Relaxed structures: InVP2Cl2

Biaxial strain was applied to InVP2Cl2 in the (100) plane. Positive strain is tensile. Indices refer to the conventional cell of the ordered crystal (Pm). The atoms and the rest of the lattice relaxed, so that the only stress is the imposed one.

InVP2Cl2 (Pm), spin-polarized, relaxed in rev-vdW-DF2 (VASP):
{"group": "Pm", "cell": {"a": 4.502, "b": 3.406, "c": 8.215, "beta": 92.38}, "sites": [["Cl", "1a", 0.3106, 0, 0.7173], ["Cl", "1b", 0.8155, 0.5, 0.8798], ["In", "1b", 0.8738, 0.5, 0.5222], ["P", "1a", 0.5852, 0, 0.1512], ["P", "1b", 0.3055, 0.5, 0.2309], ["V", "1a", 0.1093, 0, 0.9985]]}

InVP2Cl2 (Pm), -1% biaxial strain in the (100) plane, spin-polarized, relaxed in rev-vdW-DF2 (VASP):
{"group": "Pm", "cell": {"a": 4.564, "b": 3.372, "c": 8.135, "beta": 92.61}, "sites": [["Cl", "1a", 0.3102, 0, 0.7182], ["Cl", "1b", 0.8158, 0.5, 0.879], ["In", "1b", 0.8774, 0.5, 0.5197], ["P", "1a", 0.582, 0, 0.152], ["P", "1b", 0.3041, 0.5, 0.2326], ["V", "1a", 0.1105, 0, 0.9984]]}

InVP2Cl2 (Pm), -0.5% biaxial strain in the (100) plane, spin-polarized, relaxed in rev-vdW-DF2 (VASP):
{"group": "Pm", "cell": {"a": 4.53, "b": 3.389, "c": 8.176, "beta": 92.46}, "sites": [["Cl", "1a", 0.3104, 0, 0.7176], ["Cl", "1b", 0.8155, 0.5, 0.8796], ["In", "1b", 0.8749, 0.5, 0.5208], ["P", "1a", 0.5839, 0, 0.1517], ["P", "1b", 0.3054, 0.5, 0.2317], ["V", "1a", 0.1099, 0, 0.9986]]}

InVP2Cl2 (Pm), +0.5% biaxial strain in the (100) plane, spin-polarized, relaxed in rev-vdW-DF2 (VASP):
{"group": "Pm", "cell": {"a": 4.469, "b": 3.423, "c": 8.258, "beta": 92.26}, "sites": [["Cl", "1a", 0.311, 0, 0.7166], ["Cl", "1b", 0.8157, 0.5, 0.8803], ["In", "1b", 0.871, 0.5, 0.5235], ["P", "1a", 0.5872, 0, 0.1511], ["P", "1b", 0.3061, 0.5, 0.23], ["V", "1a", 0.1091, 0, 0.9985]]}

InVP2Cl2 (Pm), +1% biaxial strain in the (100) plane, spin-polarized, relaxed in rev-vdW-DF2 (VASP):
{"group": "Pm", "cell": {"a": 4.439, "b": 3.44, "c": 8.299, "beta": 92.18}, "sites": [["Cl", "1a", 0.3113, 0, 0.716], ["Cl", "1b", 0.816, 0.5, 0.8808], ["In", "1b", 0.8681, 0.5, 0.5247], ["P", "1a", 0.5889, 0, 0.1509], ["P", "1b", 0.3066, 0.5, 0.2291], ["V", "1a", 0.1091, 0, 0.9984]]}

InVP2Cl2 (Pm), +1% biaxial strain in the (100) plane, other dimensions held, spin-polarized, relaxed in rev-vdW-DF2 (VASP):
{"group": "Pm", "cell": {"a": 4.499, "b": 3.44, "c": 8.299, "beta": 92.38}, "sites": [["Cl", "1a", 0.3096, 0, 0.7186], ["Cl", "1b", 0.8159, 0.5, 0.8806], ["In", "1b", 0.878, 0.5, 0.5245], ["P", "1a", 0.5832, 0, 0.1491], ["P", "1b", 0.3064, 0.5, 0.229], ["V", "1a", 0.1069, 0, 0.9982]]}
